Relaxed structures: InGaAl2N4

One point defect at a time was put into InGaAl2N4: Ga vacancy; In-on-Ga antisite; In vacancy. The perfect cell has 32 atoms. Its lattice was held, and the atoms relaxed.

A neutral Ga vacancy in InGaAl2N4 (Amm2), 32-atom cell, spin-polarized, relaxed in r2SCAN:
{"group": "Imm2", "cell": {"a": 6.462, "b": 12.867, "c": 9.132}, "sites": [["Al", "8e", 0.2448, 0.1251, 0.2454], ["Al", "8e", 0.2493, 0.3717, 0.2549], ["Ga", "2a", 0, 0, 0], ["Ga", "4d", 0, 0.2542, 0.0023], ["In", "2a", 0, 0, 0.4961], ["In", "2b", 0, 0.5, 0.4991], ["In", "4d", 0, 0.2482, 0.5015], ["N", "4c", 0.23, 0, 0.6596], ["N", "4c", 0.2358, 0, 0.1353], ["N", "4d", 0, 0.1251, 0.352], ["N", "4d", 0, 0.1274, 0.8741], ["N", "4d", 0, 0.3599, 0.849], ["N", "4d", 0, 0.3736, 0.3557], ["N", "8e", 0.2349, 0.2514, 0.1359]]}

A neutral Ga vacancy in InGaAl2N4 (Amm2), 32-atom cell, spin-polarized, relaxed in PBEsol:
{"group": "Imm2", "cell": {"a": 6.463, "b": 12.888, "c": 9.114}, "sites": [["Al", "8e", 0.2456, 0.3747, 0.2456], ["Al", "8e", 0.2499, 0.3721, 0.7546], ["Ga", "2b", 0, 0.5, 0.0005], ["Ga", "4d", 0, 0.2454, 0.0019], ["In", "2a", 0, 0, 0.4993], ["In", "2b", 0, 0.5, 0.4969], ["In", "4d", 0, 0.2518, 0.5013], ["N", "4c", 0.2299, 0.5, 0.6593], ["N", "4c", 0.236, 0.5, 0.1353], ["N", "4d", 0, 0.1263, 0.3559], ["N", "4d", 0, 0.1409, 0.8488], ["N", "4d", 0, 0.3728, 0.8748], ["N", "4d", 0, 0.375, 0.3524], ["N", "8e", 0.2348, 0.2485, 0.1354]]}

A neutral In-on-Ga antisite in InGaAl2N4 (Amm2), 32-atom cell, relaxed in r2SCAN:
{"group": "Imm2", "cell": {"a": 6.462, "b": 12.867, "c": 9.132}, "sites": [["Al", "8e", 0.2461, 0.3731, 0.246], ["Al", "8e", 0.2494, 0.3744, 0.7539], ["Ga", "2b", 0, 0.5, 0.0021], ["Ga", "4d", 0, 0.2504, 0.0005], ["In", "2a", 0, 0, 0.5006], ["In", "2a", 0, 0, 0.9997], ["In", "2b", 0, 0.5, 0.4996], ["In", "4d", 0, 0.251, 0.5009], ["N", "4c", 0.2365, 0.5, 0.1376], ["N", "4c", 0.2478, 0.5, 0.6488], ["N", "4d", 0, 0.1256, 0.3554], ["N", "4d", 0, 0.1338, 0.8576], ["N", "4d", 0, 0.3745, 0.8738], ["N", "4d", 0, 0.375, 0.3527], ["N", "8e", 0.235, 0.2478, 0.136]]}

A neutral In-on-Ga antisite in InGaAl2N4 (Amm2), 32-atom cell, relaxed in PBEsol:
{"group": "Imm2", "cell": {"a": 6.463, "b": 12.888, "c": 9.114}, "sites": [["Al", "8e", 0.2465, 0.3731, 0.246], ["Al", "8e", 0.2489, 0.3743, 0.7539], ["Ga", "2b", 0, 0.5, 0.0019], ["Ga", "4d", 0, 0.2503, 0.0004], ["In", "2a", 0, 0, 0.5006], ["In", "2a", 0, 0, 0.9995], ["In", "2b", 0, 0.5, 0.4995], ["In", "4d", 0, 0.251, 0.5009], ["N", "4c", 0.2365, 0.5, 0.1374], ["N", "4c", 0.2479, 0.5, 0.6484], ["N", "4d", 0, 0.1255, 0.3557], ["N", "4d", 0, 0.1338, 0.858], ["N", "4d", 0, 0.3746, 0.874], ["N", "4d", 0, 0.375, 0.3531], ["N", "8e", 0.235, 0.2478, 0.1358]]}

A neutral In vacancy in InGaAl2N4 (Amm2), 32-atom cell, spin-polarized, relaxed in r2SCAN:
{"group": "Imm2", "cell": {"a": 6.462, "b": 12.867, "c": 9.132}, "sites": [["Al", "8e", 0.2494, 0.3787, 0.2505], ["Al", "8e", 0.2499, 0.3721, 0.7499], ["Ga", "2a", 0, 0, 0.9968], ["Ga", "2b", 0, 0.5, 0.0003], ["Ga", "4d", 0, 0.2501, 0.0024], ["In", "2a", 0, 0, 0.4957], ["In", "4d", 0, 0.2583, 0.5015], ["N", "4c", 0.2223, 0, 0.1444], ["N", "4c", 0.2388, 0.5, 0.1335], ["N", "4d", 0, 0.1248, 0.8694], ["N", "4d", 0, 0.1286, 0.3542], ["N", "4d", 0, 0.3742, 0.8691], ["N", "4d", 0, 0.3792, 0.3514], ["N", "8e", 0.2364, 0.2522, 0.1383]]}

A neutral In vacancy in InGaAl2N4 (Amm2), 32-atom cell, spin-polarized, relaxed in PBEsol:
{"group": "Imm2", "cell": {"a": 6.463, "b": 12.888, "c": 9.114}, "sites": [["Al", "8e", 0.2494, 0.3729, 0.7494], ["Al", "8e", 0.2499, 0.1216, 0.7507], ["Ga", "2a", 0, 0, 0.998], ["Ga", "2b", 0, 0.5, 0.0002], ["Ga", "4d", 0, 0.2502, 0.0019], ["In", "2a", 0, 0, 0.496], ["In", "4d", 0, 0.2583, 0.5015], ["N", "4c", 0.2226, 0, 0.144], ["N", "4c", 0.2387, 0.5, 0.1335], ["N", "4d", 0, 0.1248, 0.8698], ["N", "4d", 0, 0.1286, 0.355], ["N", "4d", 0, 0.3743, 0.8696], ["N", "4d", 0, 0.3786, 0.3512], ["N", "8e", 0.2363, 0.252, 0.138]]}
